Relaxed structures: Cu2GeSe3

One point defect at a time was put into Cu2GeSe3: Cu vacancy (site 2 of 2); Ge vacancy; Se vacancy (next to 2 Cu and 2 Ge). The perfect cell has 36 atoms. Its lattice was held, and the atoms relaxed.

A neutral Cu vacancy (site 2 of 2) in Cu2GeSe3 (P31m), 36-atom cell, relaxed in r2SCAN:
35
Lattice="3.4157 -5.9162 -6.4756 -6.8315 0 -6.4756 3.4157 5.9162 -6.4756" pbc="T T T"
Cu -0.009 0 -19.339
Se 0.123 0 -16.992
Cu -1.107 -1.899 -16.482
Cu -1.107 1.899 -16.482
Se -1.129 -1.97 -13.985
Se 2.291 0 -13.991
Se -1.129 1.97 -13.985
Cu 0.053 0 -12.969
Ge 0.015 -3.934 -12.924
Ge 3.406 -1.945 -12.949
Ge 3.406 1.945 -12.949
Ge 0.015 3.934 -12.924
Se -0.073 -4.064 -10.603
Se -3.408 -1.976 -10.577
Se 3.405 -1.979 -10.565
Se -0.023 0 -10.587
Se -3.408 1.976 -10.577
Se 3.405 1.979 -10.565
Se -0.073 4.064 -10.603
Cu 2.214 -3.97 -9.966
Cu -1.074 -2.01 -9.981
Cu 2.233 0 -9.951
Cu -1.074 2.01 -9.981
Cu 2.214 3.97 -9.966
Cu -4.578 0 -9.937
Se 2.285 -3.996 -7.498
Se -1.114 -1.963 -7.513
Se -4.556 0 -7.484
Se 2.232 0 -7.504
Se -1.114 1.963 -7.513
Se 2.285 3.996 -7.498
Ge 3.408 -1.978 -6.482
Cu -0.011 0 -6.468
Ge 3.408 1.978 -6.482
Se -0.006 0 -4.096

A neutral Cu vacancy (site 2 of 2) in Cu2GeSe3 (P31m), 36-atom cell, relaxed in PBEsol:
35
Lattice="3.3908 -5.8731 -6.4332 -6.7817 0 -6.4332 3.3908 5.8731 -6.4332" pbc="T T T"
Cu 0.01 0 -19.203
Se 0.144 0 -16.864
Cu -1.102 -1.89 -16.37
Cu -1.102 1.89 -16.37
Se 2.237 0 -13.959
Se -1.102 -1.92 -13.911
Se -1.102 1.92 -13.911
Ge 3.378 -1.929 -12.881
Cu 0.062 0 -12.9
Ge 3.378 1.929 -12.881
Ge 0.017 -3.905 -12.843
Ge 0.017 3.905 -12.843
Se -0.094 -4.068 -10.493
Se -3.377 -1.962 -10.476
Se 3.378 -1.97 -10.468
Se -0.021 0 -10.53
Se -3.377 1.962 -10.476
Se 3.378 1.97 -10.468
Se -0.094 4.068 -10.493
Cu 2.182 -3.937 -9.893
Cu -1.057 -2.005 -9.917
Cu -4.542 0 -9.873
Cu 2.222 0 -9.885
Cu -1.057 2.005 -9.917
Cu 2.182 3.937 -9.893
Se 2.294 -4.001 -7.459
Se -1.085 -1.911 -7.481
Se 2.172 0 -7.469
Se -1.085 1.911 -7.481
Se 2.294 4.001 -7.459
Se -4.562 0 -7.446
Ge 3.384 -1.96 -6.448
Cu -0.018 0 -6.42
Ge 3.384 1.96 -6.448
Se -0.01 0 -4.064

A neutral Ge vacancy in Cu2GeSe3 (P31m), 36-atom cell, relaxed in r2SCAN:
{"group": "R3", "cell": {"a": 11.832, "c": 19.427}, "sites": [["Cu", "9b", 0.0032, 0.6616, 0.6679], ["Cu", "9b", 0.1026, 0.888, 0.8454], ["Cu", "9b", 0.1064, 0.5534, 0.8396], ["Cu", "9b", 0.108, 0.5547, 0.1797], ["Ge", "3a", 0, 0, 0.3329], ["Ge", "3a", 0, 0, 0.6697], ["Ge", "9b", 0.0034, 0.3469, 0.6705], ["Se", "3a", 0, 0, 0.2098], ["Se", "3a", 0, 0, 0.5465], ["Se", "3a", 0, 0, 0.8839], ["Se", "9b", 0.0008, 0.667, 0.8792], ["Se", "9b", 0.0031, 0.3334, 0.8802], ["Se", "9b", 0.1066, 0.5528, 0.3847], ["Se", "9b", 0.107, 0.2153, 0.0492], ["Se", "9b", 0.1089, 0.8861, 0.3851]]}

A neutral Ge vacancy in Cu2GeSe3 (P31m), 36-atom cell, relaxed in PBEsol:
{"group": "R3", "cell": {"a": 11.746, "c": 19.3}, "sites": [["Cu", "9b", 0.0028, 0.6619, 0.002], ["Cu", "9b", 0.1031, 0.8888, 0.1783], ["Cu", "9b", 0.107, 0.5539, 0.1723], ["Cu", "9b", 0.1081, 0.5545, 0.5127], ["Ge", "3a", 0, 0, 0.0033], ["Ge", "3a", 0, 0, 0.6661], ["Ge", "9b", 0.0038, 0.347, 0.0039], ["Se", "3a", 0, 0, 0.2192], ["Se", "3a", 0, 0, 0.5413], ["Se", "3a", 0, 0, 0.8785], ["Se", "9b", 0.0011, 0.6671, 0.2129], ["Se", "9b", 0.0034, 0.3337, 0.2119], ["Se", "9b", 0.1039, 0.8929, 0.3822], ["Se", "9b", 0.1049, 0.5548, 0.7194], ["Se", "9b", 0.1079, 0.8832, 0.7196]]}

A neutral Se vacancy (next to 2 Cu and 2 Ge) in Cu2GeSe3 (P31m), 36-atom cell, relaxed in r2SCAN:
35
Lattice="3.4157 -5.9162 -6.4756 -6.8315 0 -6.4756 3.4157 5.9162 -6.4756" pbc="T T T"
Cu 0.046 0 -19.381
Se -0.022 0 -16.991
Cu 2.254 0 -16.869
Cu -1.138 -1.98 -16.453
Cu -1.138 1.98 -16.453
Se -1.138 -1.965 -13.981
Se -1.138 1.965 -13.981
Ge 3.241 -1.644 -13.093
Ge 3.241 1.644 -13.093
Cu -0.494 0 -12.811
Se 3.442 -2.022 -10.673
Se 3.442 2.022 -10.673
Se -3.375 -1.968 -10.576
Se 0.084 0 -10.576
Se -3.375 1.968 -10.576
Se 0.041 -3.923 -10.541
Se 0.041 3.923 -10.541
Cu 2.374 0 -10.017
Cu 2.332 -3.965 -9.883
Cu -1.101 -1.917 -9.869
Cu -4.547 0 -9.922
Cu -1.101 1.917 -9.869
Cu 2.332 3.965 -9.883
Se -4.537 0 -7.457
Se 2.272 0 -7.513
Se 2.296 -3.947 -7.432
Se -1.094 -1.933 -7.435
Se -1.094 1.933 -7.435
Se 2.296 3.947 -7.432
Ge -3.34 -1.978 -6.471
Ge 3.395 -1.995 -6.487
Ge -3.34 1.978 -6.471
Ge 3.395 1.995 -6.487
Cu 0.055 0 -6.436
Se 0.027 0 -4.079

A neutral Se vacancy (next to 2 Cu and 2 Ge) in Cu2GeSe3 (P31m), 36-atom cell, relaxed in PBEsol:
35
Lattice="3.3908 -5.8731 -6.4332 -6.7817 0 -6.4332 3.3908 5.8731 -6.4332" pbc="T T T"
Se -0.033 0 -16.885
Cu 2.234 0 -16.788
Cu -1.135 -1.972 -16.335
Cu -1.135 1.972 -16.335
Se -1.118 -1.925 -13.906
Se -1.118 1.925 -13.906
Ge 3.204 -1.595 -13.019
Ge 3.204 1.595 -13.019
Cu -0.488 0 -12.718
Se 3.411 -2.007 -10.588
Se 3.411 2.007 -10.588
Se -3.347 -1.955 -10.475
Se 0.085 0 -10.495
Se -3.347 1.955 -10.475
Se 0.041 -3.896 -10.445
Se 0.041 3.896 -10.445
Cu -4.508 0 -9.856
Cu 2.361 0 -9.929
Cu 2.314 -3.94 -9.811
Cu -1.091 -1.91 -9.8
Cu -1.091 1.91 -9.8
Cu 2.314 3.94 -9.811
Se 2.23 0 -7.481
Se 2.278 -3.97 -7.398
Se -1.051 -1.919 -7.398
Se -4.526 0 -7.426
Se -1.051 1.919 -7.398
Se 2.278 3.97 -7.398
Ge -3.314 -1.969 -6.437
Ge 3.363 -1.988 -6.45
Cu -6.724 0 -6.392
Cu 0.053 0 -6.41
Ge -3.314 1.969 -6.437
Ge 3.363 1.988 -6.45
Se 0.028 0 -4.066
